Relaxed structures: LaRhAl11

One point defect at a time was put into LaRhAl11: Al vacancy (next to 12 Al, 1 La and 1 Rh); La-on-Al antisite (next to 12 Al, 1 La and 1 Rh); Rh interstitial. The perfect cell has 26 atoms. Its lattice was held, and the atoms relaxed.

A neutral Al vacancy (next to 12 Al, 1 La and 1 Rh) in LaRhAl11 (P-1), 26-atom cell, relaxed in r2SCAN (VASP):
25
Lattice="2.5871 -6.3507 -0.0018 2.7683 0 6.761 -7.7611 -6.3507 0.0054" pbc="T T T"
Al -3.894 -9.533 0.027
La -2.6 -6.346 0.009
La 2.581 -6.325 0.018
Al -3.897 -3.202 0.019
Al 1.288 -3.168 0.032
Al -5.159 -7.722 1.532
Al -0.022 -4.944 1.546
Al 0.023 -7.746 1.561
Al -5.256 -4.932 1.67
Al -2.497 -8.584 2.44
Al -2.544 -4.121 2.433
Al 0.086 -2.238 2.439
Al 1.478 -6.274 3.256
Al -3.773 -6.366 3.382
Rh -1.203 -6.378 3.385
Rh 1.449 -0.126 3.471
Al -2.495 -10.476 4.337
Al -5.044 -8.629 4.329
Al 0.14 -8.538 4.317
Al 0.076 -4.134 4.314
Al 2.763 -4.907 5.098
Al 2.733 -7.751 5.223
Al -2.404 -7.742 5.223
Al -2.43 -4.925 5.174
Al 1.463 -3.18 6.742

A neutral Al vacancy (next to 12 Al, 1 La and 1 Rh) in LaRhAl11 (P-1), 26-atom cell, relaxed in PBEsol (VASP):
25
Lattice="2.5927 -6.3438 -0.0031 2.7709 0 6.7547 -7.78 -6.3446 0.0101" pbc="T T T"
Al -3.908 -9.527 0.033
La -2.613 -6.337 0.012
La 2.585 -6.327 0.01
Al -3.91 -3.204 0.03
Al 1.29 -3.17 0.037
Al -5.175 -7.699 1.52
Al 0.019 -7.728 1.549
Al -0.032 -4.957 1.518
Al -5.303 -4.931 1.673
Al -2.507 -8.567 2.439
Al -2.541 -4.122 2.438
Al 0.108 -2.234 2.442
Al 1.506 -6.245 3.218
Al -3.781 -6.356 3.38
Rh -1.204 -6.369 3.384
Rh 1.459 -0.129 3.477
Al -2.515 -10.475 4.343
Al -5.068 -8.629 4.312
Al 0.139 -8.509 4.313
Al 0.076 -4.147 4.31
Al 2.768 -4.916 5.111
Al -2.409 -7.722 5.238
Al 2.731 -7.726 5.237
Al -2.435 -4.935 5.194
Al 1.46 -3.175 6.736

A neutral La-on-Al antisite (next to 12 Al, 1 La and 1 Rh) in LaRhAl11 (P-1), 26-atom cell, relaxed in r2SCAN (VASP):
26
Lattice="2.5871 -6.3507 -0.0018 2.7683 0 6.761 -7.7611 -6.3507 0.0054" pbc="T T T"
Al -1.327 -3.216 0.023
La 2.54 -6.222 0.114
Al -5.225 -7.49 1.216
Al 0.04 -7.751 1.535
Al -0.043 -4.977 1.574
Al -5.097 -4.926 1.555
Al -2.284 -8.651 2.436
Al -2.535 -4.185 2.433
Al -0.055 -2.214 2.412
La -5.112 -10.075 2.562
Al -3.781 -6.517 3.253
Rh -1.237 -6.437 3.395
Al 1.384 -6.351 3.392
Rh 1.454 -0.197 3.423
Al -2.458 -10.584 4.329
Al 0.147 -8.592 4.291
Al 0.021 -4.167 4.322
Al 2.726 -1.994 4.787
Al -2.447 -4.994 5.139
Al -2.417 -7.77 5.174
Al 2.749 -7.79 5.209
Al 2.766 -5.05 5.314
Al -1.1 -9.526 6.628
Al -1.108 -3.195 6.694
Al 4.04 -3.169 6.732
La 0.201 -6.378 6.753

A neutral La-on-Al antisite (next to 12 Al, 1 La and 1 Rh) in LaRhAl11 (P-1), 26-atom cell, relaxed in PBEsol (VASP):
26
Lattice="2.5927 -6.3438 -0.0031 2.7709 0 6.7547 -7.78 -6.3446 0.0101" pbc="T T T"
Al -1.33 -3.212 0.032
La 2.544 -6.216 0.112
Al -5.243 -7.489 1.222
Al 0.032 -7.732 1.521
Al -5.126 -4.927 1.547
Al -0.041 -4.983 1.565
Al -2.315 -8.636 2.428
Al -2.539 -4.188 2.437
Al -0.024 -2.203 2.41
La -5.125 -10.078 2.558
Al -3.789 -6.505 3.246
Rh -1.24 -6.432 3.393
Al 1.395 -6.342 3.376
Rh 1.456 -0.193 3.417
Al -2.487 -10.589 4.326
Al 0.144 -8.569 4.289
Al 0.038 -4.171 4.323
Al 2.723 -1.986 4.771
Al -2.423 -7.751 5.183
Al 2.751 -7.759 5.229
Al -2.452 -5.002 5.154
Al 2.767 -5.045 5.307
Al -1.11 -9.519 6.628
Al -1.114 -3.193 6.692
Al 4.046 -3.172 6.727
La 0.192 -6.367 6.753

A neutral Rh interstitial in LaRhAl11 (P-1), 26-atom cell, relaxed in r2SCAN (VASP):
27
Lattice="2.5871 -6.3507 -0.0018 2.7683 0 6.761 -7.7611 -6.3507 0.0054" pbc="T T T"
Al -3.952 -9.539 0.006
Al 1.269 -3.31 0.132
Al -1.276 -3.2 0.121
La -0.015 -0.09 0.062
Al -0.106 -7.683 1.37
Al -5.201 -5.018 1.484
Al -5.208 -7.813 1.563
Al -0.07 -4.884 1.826
Al -2.742 -4.165 2.287
Al -2.599 -8.638 2.361
Al 0.06 -2.214 2.405
Al -4.98 -10.554 2.453
Rh -1.359 -6.505 3.234
Al -3.861 -6.387 3.323
Rh 1.368 -0.076 3.349
Al 1.327 -6.456 3.409
Rh -1.121 -3.665 4.088
Al -0.398 -8.577 4.19
Al -2.584 -10.563 4.339
Al -4.926 -8.573 4.335
Al 1.081 -4.067 4.408
Al 0.192 -1.585 5.112
Al -2.579 -7.771 5.267
Al -2.642 -5.114 5.274
Al 2.904 -5.318 5.49
La 0.079 -6.345 6.619
Al -1.177 -3.233 6.643

A neutral Rh interstitial in LaRhAl11 (P-1), 26-atom cell, relaxed in PBEsol (VASP):
27
Lattice="2.5927 -6.3438 -0.0031 2.7709 0 6.7547 -7.78 -6.3446 0.0101" pbc="T T T"
Al -3.958 -9.528 0.007
Al 1.272 -3.308 0.13
Al -1.283 -3.171 0.142
La 0.017 -0.084 0.069
Al -0.12 -7.617 1.308
Al -5.222 -5.023 1.479
Al -5.233 -7.799 1.561
Al -0.074 -4.868 1.831
Al -2.755 -4.17 2.276
Al -2.594 -8.628 2.354
Al 0.049 -2.193 2.402
Al -4.992 -10.556 2.464
Rh -1.369 -6.507 3.211
Al -3.872 -6.379 3.317
Al 1.317 -6.438 3.415
Rh 1.368 -0.08 3.374
Rh -1.109 -3.692 4.056
Al -0.362 -8.555 4.188
Al -4.953 -8.543 4.341
Al -2.612 -10.569 4.35
Al 1.103 -4.072 4.446
Al 0.173 -1.598 5.097
Al -2.578 -7.768 5.254
Al -2.641 -5.117 5.266
Al 2.901 -5.363 5.562
La 0.044 -6.337 6.606
Al -1.185 -3.234 6.617
